Crystal record: V2TiReS8 (Amm2)

V2TiReS8 was modelled from V2TiMoS8 (Pmm2; itself made from MoS2 by substitution) by replacing Mo by Re, then rearranging the V and Re atoms into a pattern of space group Amm2.

The geometry is from r2SCAN+D3(BJ) (our DFT code, 500 eV cutoff) under symmetry constraints. Single-point runs followed with BEEF-vdW (VASP). Values from rVV10 (our DFT code) follow a separate relaxation.

Computing times, on virtual CPUs of a shared AMD EPYC server
Method | k-points | One run
r2SCAN+D3(BJ) (our DFT code) | 6×6×3 | 1.7 min on 2 CPUs
r2SCAN+D3(BJ) (VASP) | 6×6×3 | not given
rVV10 (our DFT code) | 6×6×3 | 1.9 min on 1 CPU
BEEF-vdW (VASP) | 6×6×3 | not given
r2SCAN (our DFT code) | 6×6×3 | 1.8 min on 1 CPU
HSE06+D3(BJ) (our DFT code) | 6×6×3 | 2.1 min on 12 CPUs
PBEsol+DMFT (w2dynamics) | 6×6×4 | not given
One run is the wall time to compute the 24-atom cell from scratch, at fixed geometry with those k-points, plus any analysis of its bands, orbitals and charges, which differs between methods. DMFT's k-points and times are for primitive cells, which can have fewer atoms, and one run covers its bands and all the iterations of its loop.

The formation energy's elemental references include the S8 molecule. BEEF-vdW is a GGA with nonlocal correlation for dispersion forces, fitted with surface chemistry in mind. The density of states is a broadened average over interpolated bands, and can be 20% or more from the value at the Fermi level itself. In r2SCAN+D3(BJ) another ordering, of space group Pmm2, lies 12 meV/atom lower. A review of the runs doubts the formation energy from r2SCAN+D3(BJ) (our DFT code), r2SCAN (our DFT code) and HSE06+D3(BJ) (our DFT code), as a missing or small moment may come from starting with too little spin, or none.

The crystal is orthorhombic, Amm2 (No. 38), with a = 12.056 Å, b = 6.344 Å, c = 11.016 Å. Its sites are S 8f (0.1215, 0.254, 0.4183), 4c (0.3704, 0, 0.3328), 4c (0.3737, 0, 0.8292), 4c (0.1242, 0, 0.6669), 4c (0.1215, 0, 0.1646), 8f (0.3764, 0.251, 0.0865); Ti 4e (1/2, 0.248, 0.4108); V 2b (1/2, 0, 0.6677), 4d (0, 0.258, 0.0861), 2a (0, 0, 0.8285); Re 2b (1/2, 0, 0.1701), 2a (0, 0, 0.3338).

Formation energy (eV/atom): r2SCAN+D3(BJ) gives −1.096, rVV10 gives −0.990
Volume per atom (Å³): r2SCAN+D3(BJ) gives 17.55, rVV10 gives 18.19
Density of states within 0.4 eV of E_F (states/eV per atom): r2SCAN+D3(BJ) gives 0.45, rVV10 gives 0.55, BEEF-vdW gives 0.51

It has no band gap in r2SCAN+D3(BJ), and the states at the Fermi level are mainly V d and S p. Dynamical mean-field theory (PBEsol+DMFT in w2dynamics; U = 3.7 eV and J = 0.57 eV on Ti d; U = 4.9 eV and J = 0.64 eV on V d; a static U of 3 eV on S p) describes the paramagnet at 600 K. Such results depend on U and J, and some true Mott insulators stay metals. The paramagnet is a Fermi liquid. It has a mass enhancement of 1.2 and no large unscreened d moment.